Magnetic moments of Na4Mn7CoO16 (P2/m)

The starting structure is that of Li2CoMn3O8 (P2/m), with the Co on one of its sites replaced by Mn, and Li replaced by Na.

Method
VASP relaxed the atoms and the lattice in PBE+U, with PBE PAW potentials (O, Na_pv, Mn_pv, Co), a 520 eV cutoff, Gaussian smearing of 0.05 eV, U = 3.9 eV on Mn d, U = 3.32 eV on Co d and 4×4×3 k-points along the computed cell's own vectors. r2SCAN was run once at that geometry, with no U, from the same starting spins. The spins are collinear and spin–orbit coupling is left out, so no moment has an orbital part. An atom's moment is the part within a sphere round it, so the atoms' moments needn't add up to the cell's. In a test, such moments on V to Ni lay typically 0.2 to 0.4 μB from measured ordered moments. In a test, a search of spin orders like the one below ended with antiparallel spins for three in four known antiferromagnets, and with parallel ones for seven in eight ferromagnets.

Computing times, on virtual CPUs of a shared Intel Xeon server
Method | k-points | Work | Runs | Total CPU time
PBE+U (VASP) | 4×4×3 | 1 cell of 28 atoms, relaxed | 9 | 19 h
r2SCAN (VASP) | 4×4×3 | 1 cell of 28 atoms, fixed geometry | 1 | 2.3 h
A total includes any relaxation, mostly from another method's geometry, and further runs for band edges, spin states, other properties or references, whose cells and meshes can differ.

The PBE+U formation energy is against the pure elements, each relaxed by the same method but with no U on Mn or Co. It includes the fitted corrections of Wang et al. (2021) that the Materials Project uses: −0.687 eV for each O, −1.668 eV for each Mn and −1.638 eV for each Co. In a test on known compounds, such values lay typically 0.05 eV per atom from measured enthalpies, and over 0.18 in one case of ten. It doesn't show whether the crystal is stable against other compounds.

Structure
The crystal is monoclinic (P2/m). Its 28-atom cell in extended XYZ format, in Å:
28
Lattice="6.0611 0 -0.066 0 5.9623 0 -0.1444 0 8.9943" pbc="T T T"
O 2.669 0 2.207
O 5.708 2.981 6.75
O 3.248 0 6.721
O 0.209 2.981 2.178
O 0.114 0 1.961
O 3.233 2.981 6.636
O 1.5 1.256 0.211
O 4.588 4.305 4.812
O 1.5 4.707 0.211
O 4.588 1.657 4.812
O 4.417 1.256 8.717
O 1.328 4.305 4.116
O 4.417 4.707 8.717
O 1.328 1.657 4.116
O 5.802 0 6.967
O 2.683 2.981 2.292
Na 4.515 0 3.398
Na 1.48 2.981 7.906
Na 1.402 0 5.53
Na 4.437 2.981 1.022
Mn 1.437 4.456 2.221
Mn 4.48 1.506 6.708
Mn 1.437 1.506 2.221
Mn 4.48 4.456 6.708
Mn 3.031 0 -0.033
Mn -0.072 2.981 4.497
Mn 0 0 0
Co 2.958 2.981 4.464

Spin moments in μB, in the same order of atoms:
PBE+U: −0.02 −0.04 −0.02 −0.04 −0.13 −0.09 −0.12 −0.05 −0.12 −0.05 −0.12 −0.05 −0.12 −0.05 −0.13 −0.09 0.00 0.00 0.00 0.00 3.24 3.24 3.24 3.24 3.95 3.91 3.32 2.73
r2SCAN: 0.06 0.06 0.06 0.06 −0.05 0.00 −0.05 0.03 −0.05 0.03 −0.05 0.03 −0.05 0.03 −0.05 0.00 0.00 0.00 0.00 0.00 2.99 2.99 2.99 2.99 3.80 3.76 3.06 2.71

Results
Net spin moment of the 28-atom cell: PBE+U gives 26.00 μB, r2SCAN gives 25.99 μB
Formation energy: PBE+U gives −1.887 eV/atom
Volume: PBE+U gives 11.61 Å³ per atom

In PBE+U the state given has parallel spins, and a gap at the computed k-points. Its spins started with sizes of 5 μB on Mn and 4 μB on Co. The crystal was first relaxed from a start with parallel spins, and two other patterns of signs were then tried at that geometry. The first state is the one given. The nearest other had antiparallel spins that don't cancel, with a net moment of 2.00 μB for this cell, and lay 23 meV per atom of Co or Mn above it. An order that wasn't tried may lie lower. The same was done from low starting moments on Co, which ended 22 meV per atom higher, with up to 1.0 μB on Co. The relaxation kept the symmetry of the atoms and their starting spins. Any distortions of under 0.02 Å were then averaged out.